Relaxed structures: Cu2CdSnSe4

In Cu2CdSnSe4, one Cu atom in 8 was replaced by Na, Nb or Ir. All runs used one cell of 32 atoms, in which the atoms and the lattice relaxed.

Na substituting for Cu in Cu2CdSnSe4 (I-42m), 1 in 8, relaxed in r2SCAN:
{"group": "I-4", "cell": {"a": 8.336, "c": 23.18}, "sites": [["Cd", "8g", 0.246, 0.7538, 0.8722], ["Cu", "2a", 0, 0, 0], ["Cu", "2c", 0, 0.5, 0.25], ["Cu", "2d", 0, 0.5, 0.75], ["Cu", "4e", 0, 0, 0.254], ["Cu", "4f", 0, 0.5, 0.5026], ["Na", "2b", 0, 0, 0.5], ["Se", "8g", 0.0053, 0.2487, 0.9445], ["Se", "8g", 0.0063, 0.7545, 0.1985], ["Se", "8g", 0.0072, 0.2736, 0.4369], ["Se", "8g", 0.0072, 0.7473, 0.6945], ["Sn", "8g", 0.2446, 0.7549, 0.1273]]}

Na substituting for Cu in Cu2CdSnSe4 (I-42m), 1 in 8, relaxed in PBEsol:
{"group": "I-4", "cell": {"a": 8.273, "c": 23.024}, "sites": [["Cd", "8g", 0.2455, 0.7543, 0.8721], ["Cu", "2a", 0, 0, 0], ["Cu", "2c", 0, 0.5, 0.25], ["Cu", "2d", 0, 0.5, 0.75], ["Cu", "4e", 0, 0, 0.2543], ["Cu", "4f", 0, 0.5, 0.5028], ["Na", "2b", 0, 0, 0.5], ["Se", "8g", 0.0032, 0.2487, 0.9455], ["Se", "8g", 0.0045, 0.7546, 0.1997], ["Se", "8g", 0.005, 0.747, 0.6953], ["Se", "8g", 0.0053, 0.2755, 0.4372], ["Sn", "8g", 0.2445, 0.7555, 0.1274]]}

Nb substituting for Cu in Cu2CdSnSe4 (I-42m), 1 in 8, spin-polarized, relaxed in r2SCAN:
{"group": "I-4", "cell": {"a": 8.324, "c": 23.424}, "sites": [["Cd", "8g", 0.2368, 0.746, 0.8714], ["Cu", "2a", 0, 0, 0], ["Cu", "2c", 0, 0.5, 0.25], ["Cu", "2d", 0, 0.5, 0.75], ["Cu", "4e", 0, 0, 0.2519], ["Cu", "4f", 0, 0.5, 0.5066], ["Nb", "2b", 0, 0, 0.5], ["Se", "8g", 0.0037, 0.2485, 0.1978], ["Se", "8g", 0.004, 0.2465, 0.9447], ["Se", "8g", 0.0066, 0.7487, 0.696], ["Se", "8g", 0.0071, 0.7418, 0.4451], ["Sn", "8g", 0.2424, 0.7515, 0.1274]]}

Nb substituting for Cu in Cu2CdSnSe4 (I-42m), 1 in 8, spin-polarized, relaxed in PBEsol:
{"group": "I-4", "cell": {"a": 8.252, "c": 23.267}, "sites": [["Cd", "8g", 0.2346, 0.7452, 0.8715], ["Cu", "2a", 0, 0, 0], ["Cu", "2c", 0, 0.5, 0.25], ["Cu", "2d", 0, 0.5, 0.75], ["Cu", "4e", 0, 0, 0.252], ["Cu", "4f", 0, 0.5, 0.5059], ["Nb", "2b", 0, 0, 0.5], ["Se", "8g", 0.0035, 0.2468, 0.9459], ["Se", "8g", 0.005, 0.7486, 0.6969], ["Se", "8g", 0.0068, 0.2483, 0.1987], ["Se", "8g", 0.0101, 0.7428, 0.4458], ["Sn", "8g", 0.2417, 0.7507, 0.1276]]}

Ir substituting for Cu in Cu2CdSnSe4 (I-42m), 1 in 8, spin-polarized, relaxed in r2SCAN:
{"group": "I-4", "cell": {"a": 8.289, "c": 23.051}, "sites": [["Cd", "8g", 0.2438, 0.7479, 0.8742], ["Cu", "2a", 0, 0, 0], ["Cu", "2c", 0, 0.5, 0.25], ["Cu", "2d", 0, 0.5, 0.75], ["Cu", "4e", 0, 0, 0.2517], ["Cu", "4f", 0, 0.5, 0.5014], ["Ir", "2b", 0, 0, 0.5], ["Se", "8g", 0.0009, 0.7512, 0.1966], ["Se", "8g", 0.0013, 0.7481, 0.4469], ["Se", "8g", 0.008, 0.2489, 0.9452], ["Se", "8g", 0.0083, 0.7493, 0.6946], ["Sn", "8g", 0.2441, 0.7471, 0.1254]]}

Ir substituting for Cu in Cu2CdSnSe4 (I-42m), 1 in 8, spin-polarized, relaxed in PBEsol:
{"group": "I-4", "cell": {"a": 8.235, "c": 22.868}, "sites": [["Cd", "8g", 0.243, 0.7479, 0.874], ["Cu", "2a", 0, 0, 0], ["Cu", "2c", 0, 0.5, 0.25], ["Cu", "2d", 0, 0.5, 0.75], ["Cu", "4e", 0, 0, 0.2512], ["Cu", "4f", 0, 0.5, 0.5026], ["Ir", "2b", 0, 0, 0.5], ["Se", "8g", 0.0014, 0.2492, 0.1975], ["Se", "8g", 0.0053, 0.7474, 0.4485], ["Se", "8g", 0.0057, 0.7496, 0.6956], ["Se", "8g", 0.006, 0.2482, 0.946], ["Sn", "8g", 0.2445, 0.746, 0.1254]]}
